Relaxed structures: C14H10Al2Cl4O4

In C14H10Al2Cl4O4, every Al atom was replaced by B, Ga or In. Each began in the structure of C14H10Al2Cl4O4, and the atoms and the lattice relaxed within its symmetry.

C14H10Al2Cl4O4 (P-1), relaxed in r2SCAN+D3(BJ) (our DFT code):
{"group": "P-1", "cell": {"a": 7.211, "b": 8.513, "c": 8.677, "alpha": 111.39, "beta": 111.41, "gamma": 96.18}, "sites": [["Al", "2i", 0.4523, 0.729, 0.3704], ["C", "2i", 0.0977, 0.9274, 0.703], ["C", "2i", 0.1402, 0.0937, 0.8417], ["C", "2i", 0.1522, 0.7913, 0.7454], ["C", "2i", 0.237, 0.1243, 0.0242], ["C", "2i", 0.2503, 0.8211, 0.9276], ["C", "2i", 0.2925, 0.9877, 0.0673], ["C", "2i", 0.3952, 0.0194, 0.259], ["Cl", "2i", 0.1443, 0.5852, 0.2739], ["Cl", "2i", 0.3583, 0.4198, 0.7135], ["H", "2i", 0.0209, 0.9015, 0.5596], ["H", "2i", 0.0983, 0.1993, 0.8081], ["H", "2i", 0.1187, 0.663, 0.6364], ["H", "2i", 0.2701, 0.2524, 0.1334], ["H", "2i", 0.2947, 0.7166, 0.9619], ["O", "2i", 0.4291, 0.1707, 0.3842], ["O", "2i", 0.4519, 0.8976, 0.2993]]}

C14H10Al2Cl4O4 (P-1), relaxed in rVV10 (our DFT code):
{"group": "P-1", "cell": {"a": 7.221, "b": 8.473, "c": 8.705, "alpha": 111.54, "beta": 111.82, "gamma": 96.29}, "sites": [["Al", "2i", 0.4521, 0.7261, 0.3671], ["C", "2i", 0.0942, 0.9281, 0.6966], ["C", "2i", 0.1356, 0.0961, 0.8369], ["C", "2i", 0.1506, 0.791, 0.7391], ["C", "2i", 0.2328, 0.1274, 0.0209], ["C", "2i", 0.249, 0.8215, 0.9227], ["C", "2i", 0.2898, 0.9896, 0.0642], ["C", "2i", 0.3928, 0.0215, 0.257], ["Cl", "2i", 0.1405, 0.5794, 0.2688], ["Cl", "2i", 0.3584, 0.424, 0.7192], ["H", "2i", 0.0167, 0.9016, 0.5521], ["H", "2i", 0.0928, 0.2029, 0.8034], ["H", "2i", 0.1184, 0.6614, 0.629], ["H", "2i", 0.2649, 0.257, 0.131], ["H", "2i", 0.2949, 0.7161, 0.957], ["O", "2i", 0.4251, 0.1748, 0.3843], ["O", "2i", 0.4525, 0.8983, 0.2972]]}

C14H10Al2Cl4O4 (P-1), relaxed in vdW-DF3-opt2 (Quantum ESPRESSO):
{"group": "P-1", "cell": {"a": 7.178, "b": 8.473, "c": 8.67, "alpha": 111.3, "beta": 111.48, "gamma": 96.74}, "sites": [["Al", "2i", 0.4521, 0.7271, 0.3673], ["C", "2i", 0.0947, 0.9275, 0.6977], ["C", "2i", 0.1348, 0.095, 0.8374], ["C", "2i", 0.1526, 0.7912, 0.7408], ["C", "2i", 0.2325, 0.1267, 0.0216], ["C", "2i", 0.2517, 0.8221, 0.9247], ["C", "2i", 0.2911, 0.9897, 0.0653], ["C", "2i", 0.3947, 0.0223, 0.2583], ["Cl", "2i", 0.1382, 0.5803, 0.268], ["Cl", "2i", 0.3588, 0.4238, 0.7194], ["H", "2i", 0.0167, 0.9006, 0.5525], ["H", "2i", 0.0904, 0.2014, 0.8032], ["H", "2i", 0.1211, 0.6615, 0.6306], ["H", "2i", 0.2639, 0.2562, 0.132], ["H", "2i", 0.2993, 0.7172, 0.9599], ["O", "2i", 0.4259, 0.1748, 0.3844], ["O", "2i", 0.4558, 0.9007, 0.2996]]}

C14H10Al2Cl4O4 (P-1), relaxed in r2SCAN+D4 (our DFT code):
{"group": "P-1", "cell": {"a": 7.242, "b": 8.527, "c": 8.693, "alpha": 111.34, "beta": 111.43, "gamma": 96.19}, "sites": [["Al", "2i", 0.4527, 0.7298, 0.3711], ["C", "2i", 0.0978, 0.9277, 0.7043], ["C", "2i", 0.1407, 0.0936, 0.8429], ["C", "2i", 0.1521, 0.7917, 0.7465], ["C", "2i", 0.2376, 0.124, 0.025], ["C", "2i", 0.2504, 0.8214, 0.9283], ["C", "2i", 0.2929, 0.9875, 0.0678], ["C", "2i", 0.3955, 0.0191, 0.2591], ["Cl", "2i", 0.1456, 0.5872, 0.2751], ["Cl", "2i", 0.359, 0.4193, 0.7123], ["H", "2i", 0.0208, 0.902, 0.5613], ["H", "2i", 0.0991, 0.1992, 0.8095], ["H", "2i", 0.1182, 0.6636, 0.6377], ["H", "2i", 0.2711, 0.2518, 0.134], ["H", "2i", 0.2946, 0.7169, 0.9624], ["O", "2i", 0.4289, 0.1699, 0.384], ["O", "2i", 0.4526, 0.8976, 0.2993]]}

C14H10Al2Cl4O4 (P-1), relaxed in HSE06+D3(BJ) (our DFT code):
{"group": "P-1", "cell": {"a": 7.279, "b": 8.497, "c": 8.689, "alpha": 111.43, "beta": 111.7, "gamma": 95.88}, "sites": [["Al", "2i", 0.4522, 0.729, 0.3706], ["C", "2i", 0.0964, 0.9298, 0.7046], ["C", "2i", 0.1396, 0.0957, 0.8436], ["C", "2i", 0.1512, 0.7934, 0.7459], ["C", "2i", 0.2371, 0.1255, 0.0255], ["C", "2i", 0.2499, 0.8225, 0.9274], ["C", "2i", 0.2924, 0.9885, 0.0674], ["C", "2i", 0.3949, 0.019, 0.2589], ["Cl", "2i", 0.1478, 0.5858, 0.2744], ["Cl", "2i", 0.36, 0.4198, 0.713], ["H", "2i", 0.0186, 0.9044, 0.5615], ["H", "2i", 0.0976, 0.2019, 0.8107], ["H", "2i", 0.1175, 0.6651, 0.6364], ["H", "2i", 0.2707, 0.2536, 0.1351], ["H", "2i", 0.2946, 0.7175, 0.9609], ["O", "2i", 0.4293, 0.1695, 0.3841], ["O", "2i", 0.4496, 0.8963, 0.2973]]}

C14H10Al2Cl4O4 (P-1), relaxed in LDA (CP2K):
{"group": "P-1", "cell": {"a": 6.957, "b": 8.361, "c": 8.575, "alpha": 111.94, "beta": 112.21, "gamma": 95.52}, "sites": [["Al", "2i", 0.4506, 0.7246, 0.3668], ["C", "2i", 0.0949, 0.9255, 0.69], ["C", "2i", 0.1329, 0.0946, 0.8302], ["C", "2i", 0.1542, 0.7885, 0.7345], ["C", "2i", 0.2297, 0.1271, 0.0166], ["C", "2i", 0.2518, 0.8202, 0.9204], ["C", "2i", 0.2888, 0.9892, 0.0615], ["C", "2i", 0.3897, 0.0217, 0.2556], ["Cl", "2i", 0.1343, 0.5736, 0.2671], ["Cl", "2i", 0.3516, 0.4224, 0.7207], ["H", "2i", 0.0164, 0.8971, 0.5418], ["H", "2i", 0.0872, 0.2024, 0.7946], ["H", "2i", 0.1251, 0.657, 0.6229], ["H", "2i", 0.2598, 0.2587, 0.1289], ["H", "2i", 0.3018, 0.7145, 0.9578], ["O", "2i", 0.4249, 0.1775, 0.3835], ["O", "2i", 0.4445, 0.8965, 0.2973]]}

C14H10B2Cl4O4 (P-1), relaxed in rVV10 (our DFT code) (doubtful: two programs disagree under rVV10):
{"group": "P-1", "cell": {"a": 7.531, "b": 7.892, "c": 8.242, "alpha": 112.96, "beta": 107.3, "gamma": 102.24}, "sites": [["B", "2i", 0.2516, 0.5251, 0.6217], ["C", "2i", 0.0207, 0.7007, 0.9261], ["C", "2i", 0.0304, 0.413, 0.2791], ["C", "2i", 0.0575, 0.1013, 0.8155], ["C", "2i", 0.1071, 0.2079, 0.0129], ["C", "2i", 0.1196, 0.9175, 0.3213], ["C", "2i", 0.1985, 0.7189, 0.0644], ["C", "2i", 0.2475, 0.8283, 0.2613], ["Cl", "2i", 0.3825, 0.7955, 0.7217], ["Cl", "2i", 0.4169, 0.4137, 0.7207], ["H", "2i", 0.1564, 0.0315, 0.7685], ["H", "2i", 0.1597, 0.0031, 0.476], ["H", "2i", 0.2436, 0.2224, 0.1204], ["H", "2i", 0.295, 0.6461, 0.0162], ["H", "2i", 0.3834, 0.8418, 0.3689], ["O", "2i", 0.073, 0.4828, 0.662], ["O", "2i", 0.1868, 0.4183, 0.4037]]}

C14H10B2Cl4O4 (P-1), relaxed in vdW-DF3-opt2 (Quantum ESPRESSO):
{"group": "P-1", "cell": {"a": 7.439, "b": 7.978, "c": 8.283, "alpha": 113.84, "beta": 106.9, "gamma": 103.3}, "sites": [["B", "2i", 0.2511, 0.5247, 0.6222], ["C", "2i", 0.0217, 0.7014, 0.9255], ["C", "2i", 0.032, 0.4127, 0.281], ["C", "2i", 0.0521, 0.0974, 0.8132], ["C", "2i", 0.1022, 0.2021, 0.0118], ["C", "2i", 0.1214, 0.9136, 0.3225], ["C", "2i", 0.1962, 0.7121, 0.0625], ["C", "2i", 0.2457, 0.8195, 0.2608], ["Cl", "2i", 0.3864, 0.7966, 0.7261], ["Cl", "2i", 0.4159, 0.4179, 0.7231], ["H", "2i", 0.1483, 0.0231, 0.7645], ["H", "2i", 0.1617, 0.9972, 0.4787], ["H", "2i", 0.2366, 0.2117, 0.1193], ["H", "2i", 0.2891, 0.6343, 0.0118], ["H", "2i", 0.3792, 0.8274, 0.3683], ["O", "2i", 0.0669, 0.4803, 0.6572], ["O", "2i", 0.1872, 0.4159, 0.4045]]}

C14H10B2Cl4O4 (P-1), relaxed in r2SCAN+D4 (our DFT code):
{"group": "P-1", "cell": {"a": 7.566, "b": 8.061, "c": 8.368, "alpha": 114.23, "beta": 107.72, "gamma": 102.49}, "sites": [["B", "2i", 0.248, 0.5248, 0.6203], ["C", "2i", 0.0247, 0.6999, 0.9238], ["C", "2i", 0.0271, 0.4119, 0.2812], ["C", "2i", 0.0509, 0.1052, 0.8193], ["C", "2i", 0.0989, 0.2073, 0.0158], ["C", "2i", 0.1202, 0.9067, 0.3166], ["C", "2i", 0.1967, 0.7117, 0.0609], ["C", "2i", 0.2441, 0.8162, 0.2571], ["Cl", "2i", 0.3794, 0.792, 0.7222], ["Cl", "2i", 0.4132, 0.4197, 0.7184], ["H", "2i", 0.1466, 0.0344, 0.7726], ["H", "2i", 0.1582, 0.9874, 0.4705], ["H", "2i", 0.2311, 0.2176, 0.123], ["H", "2i", 0.2894, 0.6374, 0.0123], ["H", "2i", 0.3754, 0.8251, 0.3642], ["O", "2i", 0.0718, 0.4844, 0.6595], ["O", "2i", 0.1797, 0.4155, 0.404]]}

C14H10B2Cl4O4 (P-1), relaxed in HSE06+D3(BJ) (our DFT code):
{"group": "P-1", "cell": {"a": 7.585, "b": 8.078, "c": 8.382, "alpha": 114.51, "beta": 107.99, "gamma": 101.77}, "sites": [["B", "2i", 0.2474, 0.5248, 0.6201], ["C", "2i", 0.0233, 0.6993, 0.9234], ["C", "2i", 0.0268, 0.4122, 0.2815], ["C", "2i", 0.0537, 0.106, 0.8213], ["C", "2i", 0.1013, 0.2092, 0.0174], ["C", "2i", 0.1178, 0.908, 0.3152], ["C", "2i", 0.1953, 0.7126, 0.061], ["C", "2i", 0.2423, 0.8181, 0.2568], ["Cl", "2i", 0.3773, 0.7896, 0.7219], ["Cl", "2i", 0.412, 0.4189, 0.7166], ["H", "2i", 0.1502, 0.0357, 0.7753], ["H", "2i", 0.156, 0.9904, 0.4691], ["H", "2i", 0.234, 0.2209, 0.1252], ["H", "2i", 0.289, 0.6389, 0.0132], ["H", "2i", 0.3741, 0.8281, 0.3644], ["O", "2i", 0.074, 0.4864, 0.661], ["O", "2i", 0.1785, 0.4163, 0.4041]]}

C14H10B2Cl4O4 (P-1), relaxed in LDA (CP2K):
{"group": "P-1", "cell": {"a": 7.253, "b": 7.896, "c": 8.069, "alpha": 113.91, "beta": 106.62, "gamma": 103.22}, "sites": [["B", "2i", 0.2557, 0.5269, 0.6252], ["C", "2i", 0.0207, 0.7031, 0.9301], ["C", "2i", 0.0352, 0.4136, 0.279], ["C", "2i", 0.0461, 0.084, 0.8024], ["C", "2i", 0.1013, 0.1945, 0.0049], ["C", "2i", 0.1292, 0.9253, 0.3343], ["C", "2i", 0.1968, 0.7121, 0.0681], ["C", "2i", 0.2505, 0.8237, 0.2699], ["Cl", "2i", 0.3895, 0.7987, 0.7309], ["Cl", "2i", 0.424, 0.4231, 0.7309], ["H", "2i", 0.1402, 0.0029, 0.7513], ["H", "2i", 0.1738, 0.0148, 0.4946], ["H", "2i", 0.239, 0.2041, 0.1149], ["H", "2i", 0.2879, 0.6282, 0.014], ["H", "2i", 0.3853, 0.8289, 0.3792], ["O", "2i", 0.0667, 0.4799, 0.6577], ["O", "2i", 0.1947, 0.4192, 0.4051]]}

C14H10Ga2Cl4O4 (P-1), relaxed in rVV10 (our DFT code) (doubtful: two programs disagree under rVV10):
{"group": "P-1", "cell": {"a": 7.58, "b": 8.344, "c": 8.388, "alpha": 113.57, "beta": 103.12, "gamma": 103.49}, "sites": [["C", "2i", 0.0049, 0.945, 0.7119], ["C", "2i", 0.0452, 0.79, 0.0692], ["C", "2i", 0.0543, 0.2581, 0.4036], ["C", "2i", 0.1041, 0.983, 0.181], ["C", "2i", 0.1221, 0.3315, 0.9377], ["C", "2i", 0.1714, 0.0682, 0.7168], ["C", "2i", 0.2298, 0.2607, 0.8303], ["Cl", "2i", 0.4153, 0.7397, 0.8347], ["Cl", "2i", 0.4343, 0.7474, 0.3981], ["Ga", "2i", 0.2775, 0.6349, 0.5382], ["H", "2i", 0.1296, 0.735, 0.9863], ["H", "2i", 0.1703, 0.4821, 0.0282], ["H", "2i", 0.2326, 0.0785, 0.1855], ["H", "2i", 0.2531, 0.0131, 0.6308], ["H", "2i", 0.3583, 0.3563, 0.8346], ["O", "2i", 0.0348, 0.6717, 0.4871], ["O", "2i", 0.2022, 0.3673, 0.3984]]}

C14H10Ga2Cl4O4 (P-1), relaxed in vdW-DF3-opt2 (Quantum ESPRESSO):
{"group": "P-1", "cell": {"a": 7.397, "b": 8.418, "c": 8.603, "alpha": 115.25, "beta": 104.24, "gamma": 102.72}, "sites": [["C", "2i", 0.0053, 0.9445, 0.7124], ["C", "2i", 0.0341, 0.7842, 0.062], ["C", "2i", 0.0577, 0.2606, 0.403], ["C", "2i", 0.0967, 0.9795, 0.1734], ["C", "2i", 0.1296, 0.3353, 0.9367], ["C", "2i", 0.1681, 0.0654, 0.7091], ["C", "2i", 0.2301, 0.2603, 0.8219], ["Cl", "2i", 0.4178, 0.7438, 0.8316], ["Cl", "2i", 0.4325, 0.7507, 0.4069], ["Ga", "2i", 0.2776, 0.635, 0.5375], ["H", "2i", 0.113, 0.7255, 0.9729], ["H", "2i", 0.1808, 0.4884, 0.0268], ["H", "2i", 0.2233, 0.0742, 0.1724], ["H", "2i", 0.2439, 0.0062, 0.6169], ["H", "2i", 0.3561, 0.3551, 0.8202], ["O", "2i", 0.0264, 0.6653, 0.4847], ["O", "2i", 0.2037, 0.3682, 0.3943]]}

C14H10Ga2Cl4O4 (P-1), relaxed in r2SCAN+D4 (our DFT code):
{"group": "P-1", "cell": {"a": 7.63, "b": 8.368, "c": 8.486, "alpha": 113.99, "beta": 103.08, "gamma": 103.54}, "sites": [["C", "2i", 0.0082, 0.9422, 0.7099], ["C", "2i", 0.0405, 0.7943, 0.0729], ["C", "2i", 0.0501, 0.2602, 0.4044], ["C", "2i", 0.0981, 0.9866, 0.183], ["C", "2i", 0.1226, 0.3268, 0.9317], ["C", "2i", 0.1709, 0.0648, 0.7128], ["C", "2i", 0.2279, 0.2566, 0.8243], ["Cl", "2i", 0.4076, 0.7361, 0.8266], ["Cl", "2i", 0.4309, 0.7417, 0.4023], ["Ga", "2i", 0.273, 0.6319, 0.5364], ["H", "2i", 0.1226, 0.7396, 0.9897], ["H", "2i", 0.1693, 0.477, 0.0202], ["H", "2i", 0.2236, 0.0822, 0.1863], ["H", "2i", 0.2504, 0.0097, 0.6267], ["H", "2i", 0.3535, 0.352, 0.8274], ["O", "2i", 0.0384, 0.6709, 0.4893], ["O", "2i", 0.1951, 0.3687, 0.3997]]}

C14H10Ga2Cl4O4 (P-1), relaxed in HSE06+D3(BJ) (our DFT code):
{"group": "P-1", "cell": {"a": 7.647, "b": 8.398, "c": 8.501, "alpha": 114.37, "beta": 102.5, "gamma": 104.02}, "sites": [["C", "2i", 0.0077, 0.9433, 0.7103], ["C", "2i", 0.0427, 0.7947, 0.073], ["C", "2i", 0.0491, 0.2595, 0.4039], ["C", "2i", 0.0995, 0.9868, 0.1837], ["C", "2i", 0.1206, 0.3273, 0.9329], ["C", "2i", 0.1702, 0.0668, 0.7142], ["C", "2i", 0.2266, 0.2584, 0.8262], ["Cl", "2i", 0.4097, 0.7376, 0.8261], ["Cl", "2i", 0.4309, 0.7412, 0.4007], ["Ga", "2i", 0.2746, 0.6328, 0.5368], ["H", "2i", 0.1257, 0.7409, 0.9903], ["H", "2i", 0.1672, 0.4776, 0.0222], ["H", "2i", 0.2253, 0.0833, 0.1877], ["H", "2i", 0.2505, 0.0126, 0.6285], ["H", "2i", 0.3525, 0.3546, 0.8299], ["O", "2i", 0.0422, 0.6737, 0.4931], ["O", "2i", 0.1941, 0.3686, 0.4012]]}

C14H10In2Cl4O4 (started in P-1), relaxed in rVV10 (our DFT code) (doubtful: it relaxed to a cell whose proportions differ from the given one's by over 8%):
{"group": "C2/c", "cell": {"a": 10.231, "b": 14.094, "c": 6.859, "beta": 117.38}, "sites": [["C", "4e", 0, 0.1287, 0.25], ["C", "4e", 0, 0.2325, 0.25], ["C", "4e", 0, 0.4304, 0.25], ["C", "8f", 0.0801, 0.2823, 0.4481], ["C", "8f", 0.0818, 0.3812, 0.4461], ["Cl", "8f", 0.2411, 0.126, 0.9561], ["H", "4e", 0, 0.4923, 0.75], ["H", "8f", 0.1433, 0.2438, 0.6009], ["H", "8f", 0.146, 0.4199, 0.5982], ["In", "4e", 0, 0.0665, 0.75], ["O", "8f", 0.0364, 0.0794, 0.4267]]}

C14H10In2Cl4O4 (P-1), relaxed in r2SCAN+D4 (our DFT code):
{"group": "P-1", "cell": {"a": 6.75, "b": 8.718, "c": 8.729, "alpha": 107.32, "beta": 105.02, "gamma": 105.01}, "sites": [["C", "2i", 0.0537, 0.2018, 0.1408], ["C", "2i", 0.0558, 0.2984, 0.0404], ["C", "2i", 0.25, 0.4281, 0.0718], ["C", "2i", 0.2501, 0.2312, 0.2691], ["C", "2i", 0.2501, 0.1277, 0.3726], ["C", "2i", 0.4442, 0.4597, 0.2015], ["C", "2i", 0.4464, 0.3595, 0.2982], ["Cl", "2i", 0.0502, 0.6442, 0.3897], ["Cl", "2i", 0.4497, 0.1099, 0.8554], ["H", "2i", 0.0943, 0.7266, 0.0617], ["H", "2i", 0.0972, 0.8991, 0.8829], ["H", "2i", 0.25, 0.505, 0.9948], ["H", "2i", 0.4027, 0.6166, 0.6009], ["H", "2i", 0.4057, 0.4381, 0.7738], ["In", "2i", 0.25, 0.9353, 0.5646], ["O", "2i", 0.0741, 0.044, 0.3868], ["O", "2i", 0.426, 0.1135, 0.4562]]}

C14H10In2Cl4O4 (P-1), relaxed in LDA (CP2K):
{"group": "P-1", "cell": {"a": 6.617, "b": 8.484, "c": 8.499, "alpha": 108.47, "beta": 104.84, "gamma": 104.75}, "sites": [["C", "2i", 0.0505, 0.1336, 0.2009], ["C", "2i", 0.0527, 0.0318, 0.2995], ["C", "2i", 0.2501, 0.0666, 0.4339], ["C", "2i", 0.2502, 0.2666, 0.2333], ["C", "2i", 0.2502, 0.371, 0.1288], ["C", "2i", 0.4475, 0.2009, 0.4685], ["C", "2i", 0.4499, 0.2991, 0.3665], ["Cl", "2i", 0.0423, 0.388, 0.6318], ["Cl", "2i", 0.4573, 0.8686, 0.1127], ["H", "2i", 0.1015, 0.0751, 0.7277], ["H", "2i", 0.1047, 0.8924, 0.9049], ["H", "2i", 0.25, 0.9875, 0.5133], ["H", "2i", 0.3949, 0.5952, 0.6077], ["H", "2i", 0.3983, 0.7719, 0.4244], ["In", "2i", 0.2499, 0.5677, 0.9325], ["O", "2i", 0.0694, 0.3782, 0.0352], ["O", "2i", 0.431, 0.4645, 0.1216]]}

C14H10In2Cl4O4 (P-1), held on the lattice of C14H10Al2Cl4O4, relaxed in r2SCAN+D3(BJ) (our DFT code):
{"group": "P-1", "cell": {"a": 7.176, "b": 8.548, "c": 8.729, "alpha": 111.89, "beta": 111.87, "gamma": 95.47}, "sites": [["C", "2i", 0.0878, 0.8513, 0.6692], ["C", "2i", 0.0921, 0.0236, 0.7676], ["C", "2i", 0.1802, 0.7557, 0.7601], ["C", "2i", 0.1893, 0.1019, 0.9579], ["C", "2i", 0.2746, 0.8314, 0.9505], ["C", "2i", 0.2792, 0.0047, 0.0495], ["C", "2i", 0.3781, 0.0884, 0.2494], ["Cl", "2i", 0.0993, 0.5994, 0.2433], ["Cl", "2i", 0.3641, 0.3711, 0.7645], ["H", "2i", 0.0116, 0.79, 0.5205], ["H", "2i", 0.0218, 0.0983, 0.6967], ["H", "2i", 0.1789, 0.6227, 0.6828], ["H", "2i", 0.195, 0.2361, 0.0363], ["H", "2i", 0.3487, 0.7575, 0.0211], ["In", "2i", 0.4468, 0.7568, 0.3888], ["O", "2i", 0.406, 0.2493, 0.3425], ["O", "2i", 0.4437, 0.0007, 0.3439]]}

C14H10In2Cl4O4 (P-1), held on the lattice of C14H10Al2Cl4O4, relaxed in rVV10 (our DFT code):
{"group": "P-1", "cell": {"a": 7.219, "b": 8.474, "c": 8.709, "alpha": 111.56, "beta": 111.85, "gamma": 96.25}, "sites": [["C", "2i", 0.0825, 0.8497, 0.6617], ["C", "2i", 0.0826, 0.0227, 0.7601], ["C", "2i", 0.1806, 0.7558, 0.7544], ["C", "2i", 0.1811, 0.1033, 0.9521], ["C", "2i", 0.2762, 0.8336, 0.9465], ["C", "2i", 0.2765, 0.0076, 0.0456], ["C", "2i", 0.3771, 0.0935, 0.2471], ["Cl", "2i", 0.0902, 0.5885, 0.2375], ["Cl", "2i", 0.3664, 0.3767, 0.7706], ["H", "2i", 0.0049, 0.7864, 0.5117], ["H", "2i", 0.0079, 0.0962, 0.688], ["H", "2i", 0.183, 0.6223, 0.6773], ["H", "2i", 0.1836, 0.2383, 0.0304], ["H", "2i", 0.3549, 0.7611, 0.0183], ["In", "2i", 0.4428, 0.7487, 0.3846], ["O", "2i", 0.4049, 0.2575, 0.3405], ["O", "2i", 0.4448, 0.0048, 0.343]]}

C14H10In2Cl4O4 (P-1), held on the lattice of C14H10Al2Cl4O4, relaxed in vdW-DF3-opt2 (Quantum ESPRESSO):
{"group": "P-1", "cell": {"a": 7.153, "b": 8.496, "c": 8.694, "alpha": 111.52, "beta": 111.61, "gamma": 96.45}, "sites": [["C", "2i", 0.0839, 0.0219, 0.7618], ["C", "2i", 0.0842, 0.8495, 0.6636], ["C", "2i", 0.1824, 0.1024, 0.9537], ["C", "2i", 0.1824, 0.7558, 0.7563], ["C", "2i", 0.2777, 0.0068, 0.047], ["C", "2i", 0.2778, 0.8334, 0.9484], ["C", "2i", 0.3779, 0.0925, 0.2483], ["Cl", "2i", 0.0911, 0.5918, 0.2383], ["Cl", "2i", 0.3671, 0.374, 0.7699], ["H", "2i", 0.0065, 0.7863, 0.5132], ["H", "2i", 0.0087, 0.0954, 0.6892], ["H", "2i", 0.1849, 0.2374, 0.0325], ["H", "2i", 0.1852, 0.6224, 0.6789], ["H", "2i", 0.3569, 0.761, 0.0208], ["In", "2i", 0.4442, 0.7513, 0.3869], ["O", "2i", 0.4047, 0.2554, 0.3412], ["O", "2i", 0.446, 0.0048, 0.3443]]}

C14H10In2Cl4O4 (P-1), held on the lattice of C14H10Al2Cl4O4, relaxed in r2SCAN+D4 (our DFT code):
{"group": "P-1", "cell": {"a": 7.209, "b": 8.565, "c": 8.74, "alpha": 111.83, "beta": 111.86, "gamma": 95.51}, "sites": [["C", "2i", 0.0884, 0.851, 0.6704], ["C", "2i", 0.0927, 0.0229, 0.7685], ["C", "2i", 0.1806, 0.7558, 0.7614], ["C", "2i", 0.1898, 0.1011, 0.9584], ["C", "2i", 0.2751, 0.8316, 0.9515], ["C", "2i", 0.2797, 0.0044, 0.05], ["C", "2i", 0.3785, 0.0881, 0.2496], ["Cl", "2i", 0.1004, 0.6016, 0.2442], ["Cl", "2i", 0.3638, 0.3696, 0.7632], ["H", "2i", 0.0122, 0.7898, 0.522], ["H", "2i", 0.0226, 0.0973, 0.6976], ["H", "2i", 0.1793, 0.6231, 0.6845], ["H", "2i", 0.1955, 0.2351, 0.0366], ["H", "2i", 0.3491, 0.758, 0.022], ["In", "2i", 0.447, 0.7573, 0.3892], ["O", "2i", 0.4062, 0.2486, 0.3424], ["O", "2i", 0.4441, 0.0006, 0.3441]]}

C14H10In2Cl4O4 (P-1), held on the lattice of C14H10Al2Cl4O4, relaxed in HSE06+D3(BJ) (our DFT code):
{"group": "P-1", "cell": {"a": 7.237, "b": 8.536, "c": 8.743, "alpha": 111.97, "beta": 112.09, "gamma": 95.15}, "sites": [["C", "2i", 0.0886, 0.8512, 0.6714], ["C", "2i", 0.0932, 0.0233, 0.7696], ["C", "2i", 0.181, 0.7557, 0.7621], ["C", "2i", 0.1899, 0.1014, 0.9594], ["C", "2i", 0.2759, 0.8317, 0.952], ["C", "2i", 0.28, 0.0046, 0.0507], ["C", "2i", 0.3788, 0.0884, 0.2507], ["Cl", "2i", 0.1025, 0.6028, 0.2448], ["Cl", "2i", 0.3631, 0.3675, 0.7624], ["H", "2i", 0.0122, 0.7898, 0.5227], ["H", "2i", 0.0231, 0.0983, 0.6989], ["H", "2i", 0.1797, 0.6225, 0.685], ["H", "2i", 0.1952, 0.2356, 0.0379], ["H", "2i", 0.3506, 0.7579, 0.0223], ["In", "2i", 0.4468, 0.7559, 0.3886], ["O", "2i", 0.4069, 0.2489, 0.3429], ["O", "2i", 0.443, 0.0012, 0.3447]]}

C14H10In2Cl4O4 (P-1), held on the lattice of C14H10Al2Cl4O4, relaxed in LDA (CP2K):
{"group": "P-1", "cell": {"a": 6.952, "b": 8.365, "c": 8.576, "alpha": 112.03, "beta": 112.23, "gamma": 95.31}, "sites": [["C", "2i", 0.0818, 0.0202, 0.7549], ["C", "2i", 0.0835, 0.8459, 0.6564], ["C", "2i", 0.1795, 0.1011, 0.9489], ["C", "2i", 0.1828, 0.7509, 0.7508], ["C", "2i", 0.276, 0.0043, 0.0436], ["C", "2i", 0.2781, 0.8293, 0.9449], ["C", "2i", 0.3756, 0.0903, 0.2459], ["Cl", "2i", 0.0876, 0.5881, 0.2335], ["Cl", "2i", 0.3638, 0.376, 0.7746], ["H", "2i", 0.0054, 0.7812, 0.5029], ["H", "2i", 0.006, 0.0958, 0.6808], ["H", "2i", 0.181, 0.2387, 0.0293], ["H", "2i", 0.1873, 0.6151, 0.6728], ["H", "2i", 0.36, 0.7559, 0.0197], ["In", "2i", 0.4453, 0.7512, 0.3858], ["O", "2i", 0.4003, 0.2549, 0.3406], ["O", "2i", 0.4473, 0.0025, 0.3438]]}
